Hf2Zr3Al (R32)

The starting structure is that of HfZr (P-6m2), with 1/3 of the Hf replaced by Al in one ordered arrangement.

How was it computed?
We optimised the atoms and lattice with plane-wave PBEsol in VASP, keeping the symmetry. We then ran LAK (VASP) on the result. For comparison we relaxed it with the machine-learned potential PET-OMat-S.

Computing times, on virtual CPUs of a shared server
Method | k-points | One run
PBEsol (VASP) | 8×8×8 | 2.2 min on 1 CPU
LAK (VASP) | 8×8×8 | 6.8 min on 2 CPUs
PET-OMat-S | n/a | under 1 s on 1 CPU
One run is the wall time to compute the 6-atom cell from scratch, at fixed geometry with those k-points, plus any analysis of its bands, orbitals and charges, which differs between methods.

The density of states is a broadened average over interpolated bands, and can be 20% or more from the value at the Fermi level itself.

Where are the atoms?
The crystal is trigonal, R32 (No. 155, hexagonal axes), with a = 5.433 Å, c = 14.819 Å. Its sites are Al 3a (0, 0, 0); Zr 9e (0, 0.3688, 1/2); Hf 6c (0, 0, 0.3406).

What is known of its stability?
At 0 K, PET-OMat-S finds no imaginary vibration in a supercell of 48 atoms.

What does the calculation predict?
Property | PBEsol | PET-OMat-S | LAK
Formation energy (eV/atom) | −0.129 | −0.117 | n/a
Volume per atom (Å³) | 21.04 | 21.82 | n/a
Bulk modulus (GPa) | n/a | 92 | n/a
Density of states at E_F (states/eV per atom) | 0.90 | n/a | 0.68

It has no band gap in PBEsol, and the states at the Fermi level are mainly Zr d and Hf d.